Crystal record: RuNi3Cu2Al4 (P3m1)

RuNi3Cu2Al4 was built from PtNi3Cu2Al4 (P3m1; itself made from Al3Ni2 by substitution) by replacing Pt by Ru.

We optimised the atoms and lattice with plane-wave PBEsol in Quantum ESPRESSO, keeping the symmetry. For comparison we relaxed it with the machine-learned potential PET-OMat-S.

Computing times, on virtual CPUs of a shared server
Method | k-points | One run
PBEsol (Quantum ESPRESSO) | 10×10×4 | 2.8 min on 8 CPUs
r2SCAN (VASP) | 10×10×4 | not given
PET-OMat-S | n/a | under 1 s on 1 CPU
One run is the wall time to compute the 10-atom cell from scratch, at fixed geometry with those k-points, plus any analysis of its bands, orbitals and charges, which differs between methods.

The density of states is a broadened average over interpolated bands, and can be 20% or more from the value at the Fermi level itself. The properties listed below are for a state with no moment on Ni. The k-mesh alone can make changes of about 3% in the density of states, so its trend here is hardly resolved.

The crystal is trigonal, P3m1 (No. 156), with a = 3.980 Å, c = 9.793 Å. Its sites are Al 1c (2/3, 1/3, 0.039), 1a (0, 0, 0.318), 1a (0, 0, 0.817), 1b (1/3, 2/3, 0.665); Ni 1a (0, 0, 0.072), 1b (1/3, 2/3, 0.425), 1a (0, 0, 0.566); Cu 1b (1/3, 2/3, 0.183), 1c (2/3, 1/3, 0.493); Ru 1b (1/3, 2/3, 0.923).

At 0 K, PET-OMat-S finds it unstable, with imaginary vibration in a supercell of 40 atoms (down to 33i cm⁻¹).

Method | Formation energy (eV/atom) | Volume per atom (Å³) | Bulk modulus (GPa) | Density of states at E_F (states/eV per atom)
PBEsol | −0.288 | 13.43 | n/a | 0.49
PET-OMat-S | −0.301 | 13.86 | 137 | n/a

It has no band gap in PBEsol.